Relaxed structures: K4PdP2S8

In K4PdP2S8, one S atom in 16 (site 4 of 4) was replaced by N, O or Te. All runs used one cell of 30 atoms, in which the atoms and the lattice relaxed.

K4PdP2S8 (P-1), relaxed in r2SCAN (VASP):
{"group": "P-1", "cell": {"a": 6.419, "b": 6.903, "c": 9.043, "alpha": 87.85, "beta": 82.41, "gamma": 84.68}, "sites": [["K", "2i", 0.2521, 0.7814, 0.526], ["K", "2i", 0.2893, 0.3351, 0.1412], ["P", "2i", 0.1732, 0.2684, 0.7385], ["Pd", "1a", 0, 0, 0], ["S", "2i", 0.1327, 0.805, 0.1907], ["S", "2i", 0.2228, 0.526, 0.8172], ["S", "2i", 0.2419, 0.257, 0.5148], ["S", "2i", 0.3239, 0.0405, 0.8521]]}

K4PdP2S8 (P-1), relaxed in PBEsol (VASP):
{"group": "P-1", "cell": {"a": 6.329, "b": 6.829, "c": 9.012, "alpha": 88.08, "beta": 83.1, "gamma": 85.1}, "sites": [["K", "2i", 0.2485, 0.7832, 0.5286], ["K", "2i", 0.2893, 0.3406, 0.1411], ["P", "2i", 0.1742, 0.271, 0.7407], ["Pd", "1a", 0, 0, 0], ["S", "2i", 0.1351, 0.8086, 0.1908], ["S", "2i", 0.2205, 0.5344, 0.8205], ["S", "2i", 0.2449, 0.2585, 0.5161], ["S", "2i", 0.3267, 0.0428, 0.8582]]}

N substituting for S (site 4 of 4) in K4PdP2S8 (P-1), 1 in 16, spin-polarized, relaxed in r2SCAN (VASP):
30
Lattice="-5.6359 6.7261 -0.1057 7.3313 7.0876 0.2057 5.0244 -0.1484 -8.6964" pbc="T T T"
K 1.706 8.9 -7.537
K 8.049 8.996 -7.432
S 4.02 6.588 -7.259
S 0.347 5.156 -7.244
S 6.92 5.475 -7.08
S 10.528 6.842 -7.055
S 4.984 10.199 -6.986
S 4.308 3.283 -6.884
P 5.036 5.057 -6.284
P 5.769 11.895 -6.272
S -1.565 4.895 -4.47
K 1.812 4.891 -4.493
K -1.35 8.131 -4.476
S 5.027 5.235 -4.282
K 4.992 8.565 -4.29
S 1.864 8.067 -4.212
S 8.373 8.716 -4.154
K 2.557 12.191 -4.13
P 0.951 1.794 -2.358
P 1.806 8.457 -2.24
S 2.841 10.106 -1.758
S 1.623 3.558 -1.68
S -3.75 6.928 -1.506
S -0.162 8.478 -1.543
S 6.373 8.49 -1.418
N 2.363 7.226 -1.277
K -1.429 4.599 -1.12
K 4.457 5.188 -0.942
Pd 0.01 0.013 -0.016
Pd 0.826 7.027 -0.006

N substituting for S (site 4 of 4) in K4PdP2S8 (P-1), 1 in 16, spin-polarized, relaxed in PBEsol (VASP):
30
Lattice="-5.6188 6.6363 -0.0326 7.0941 6.8134 0.0944 5.0573 -0.2032 -8.8714" pbc="T T T"
Pd -0.526 6.439 -8.89
K 1.776 8.765 -7.678
S 3.837 6.247 -7.561
K 8.049 8.715 -7.627
S 10.305 6.437 -7.401
S 6.797 5.348 -7.253
S 4.338 2.961 -7.24
S 0.435 5.122 -7.24
S 4.96 9.709 -7.246
P 4.913 4.767 -6.556
P 5.603 11.456 -6.484
K -1.273 7.949 -4.668
K 5.018 8.128 -4.584
S 4.817 4.884 -4.539
S 5.489 11.536 -4.469
K 1.65 4.926 -4.379
S 1.171 1.587 -4.34
K 2.348 11.785 -4.213
S 1.909 8.099 -4.138
P 0.984 1.763 -2.335
P 1.622 8.409 -2.154
S 1.521 3.574 -1.633
S 6.154 8.069 -1.59
S -0.402 8.169 -1.64
S 2.318 10.205 -1.544
S -3.675 6.876 -1.318
K -1.552 4.401 -1.221
N 2.229 7.224 -1.163
K 4.559 4.824 -1.11
Pd 0.639 6.868 -0.026

O substituting for S (site 4 of 4) in K4PdP2S8 (P-1), 1 in 16, relaxed in r2SCAN (VASP):
30
Lattice="-5.716 6.7723 0.0059 7.093 6.8479 0.0477 5.1585 -0.2479 -8.9492" pbc="T T T"
K 8.091 8.776 -7.763
K 1.749 8.851 -7.668
S 3.931 6.315 -7.599
S 10.353 6.396 -7.552
S 4.352 3.003 -7.299
S 0.409 5.215 -7.27
S 6.824 5.346 -7.28
S 4.966 9.829 -7.295
P 4.933 4.787 -6.597
P 5.579 11.593 -6.567
K -1.339 8.094 -4.68
K 5.01 8.183 -4.66
S 4.811 4.897 -4.59
S 5.446 11.696 -4.56
K 1.618 4.999 -4.374
S 1.173 1.639 -4.344
K 2.291 11.968 -4.221
S 1.89 8.185 -4.136
P 0.982 1.795 -2.344
P 1.625 8.482 -2.154
S -0.391 8.183 -1.658
S 6.144 8.154 -1.663
S 1.54 3.587 -1.628
S 2.231 10.319 -1.599
S -3.784 7.031 -1.314
K -1.596 4.514 -1.247
K 4.756 4.654 -1.216
O 2.259 7.38 -1.249
Pd 0.011 0.017 -0.003
Pd 0.607 6.904 0.02

O substituting for S (site 4 of 4) in K4PdP2S8 (P-1), 1 in 16, relaxed in PBEsol (VASP):
30
Lattice="-5.6764 6.7316 0.0295 6.9825 6.7552 0.0083 5.1432 -0.2603 -8.9626" pbc="T T T"
Pd -0.496 6.48 -8.922
K 8.015 8.691 -7.814
S 3.844 6.222 -7.675
K 1.737 8.813 -7.675
S 10.249 6.279 -7.634
S 4.324 2.904 -7.347
S 0.456 5.177 -7.253
S 6.746 5.316 -7.328
S 4.927 9.654 -7.343
P 4.862 4.712 -6.644
P 5.509 11.435 -6.605
K -1.317 8.009 -4.703
K 4.959 8.078 -4.693
S 4.733 4.826 -4.631
S 5.344 11.541 -4.593
S 1.202 1.622 -4.327
K 1.581 4.966 -4.34
K 2.22 11.851 -4.229
S 1.866 8.13 -4.129
P 1.003 1.783 -2.321
P 1.561 8.437 -2.148
S 6.058 8.015 -1.685
S -0.46 8.11 -1.67
S 1.521 3.595 -1.605
S 2.148 10.288 -1.586
K -1.585 4.433 -1.248
K 4.705 4.56 -1.231
S -3.713 6.996 -1.234
O 2.196 7.334 -1.22
Pd 0.539 6.857 0.002

Te substituting for S (site 4 of 4) in K4PdP2S8 (P-1), 1 in 16, relaxed in r2SCAN (VASP):
30
Lattice="-5.9644 7.1161 0.0494 7.002 6.8606 -0.0666 5.3456 -0.3567 -9.035" pbc="T T T"
Pd 5.882 6.602 -8.985
S 10.39 6.215 -7.794
S 3.878 6.365 -7.698
K 1.501 9.17 -7.742
K 8.006 9.176 -7.692
S 4.268 3.027 -7.377
S 4.849 10.009 -7.355
S 6.767 5.281 -7.275
S 0.319 5.468 -7.281
P 4.827 4.827 -6.671
P 5.404 11.826 -6.693
K 4.318 1.312 -4.764
K 4.845 8.233 -4.791
S 4.644 4.966 -4.666
S 5.23 11.997 -4.691
S 1.609 8.763 -4.464
S 1.133 1.612 -4.369
K 7.981 5.233 -4.355
K 1.478 5.383 -4.286
P 1.516 8.875 -2.455
P 0.987 1.781 -2.363
S 6.061 8.198 -1.774
S 1.584 3.586 -1.71
S -0.338 8.237 -1.726
S 2.036 10.671 -1.716
K 4.907 4.281 -1.347
K -1.615 4.598 -1.277
S -4.036 7.365 -1.266
Te 2.782 7.143 -1.23
Pd 6.982 6.856 -0.077

Te substituting for S (site 4 of 4) in K4PdP2S8 (P-1), 1 in 16, relaxed in PBEsol (VASP):
30
Lattice="-5.907 7.077 0.0799 6.8566 6.7576 -0.1121 5.3162 -0.3749 -9.0541" pbc="T T T"
Pd 5.838 6.503 -9.003
S 10.186 6.088 -7.914
S 3.83 6.276 -7.769
K 1.467 9.123 -7.752
K 7.868 9.092 -7.736
S 4.235 2.927 -7.416
S 4.75 9.834 -7.404
S 6.716 5.219 -7.29
S 0.327 5.452 -7.288
P 4.766 4.743 -6.707
P 5.269 11.671 -6.746
K 4.283 1.282 -4.794
K 4.764 8.116 -4.843
S 4.546 4.889 -4.699
S 5.083 11.859 -4.741
S 1.588 8.677 -4.468
S 1.141 1.603 -4.363
K 7.828 5.156 -4.357
K 1.427 5.357 -4.274
P 0.974 1.786 -2.354
P 1.503 8.775 -2.449
S 5.891 8.082 -1.814
S 1.551 3.61 -1.703
S -0.35 8.107 -1.725
S 1.984 10.59 -1.703
K 4.82 4.157 -1.381
K -1.599 4.527 -1.26
Te 2.78 7.062 -1.188
S -4.001 7.336 -1.196
Pd 6.81 6.761 -0.131
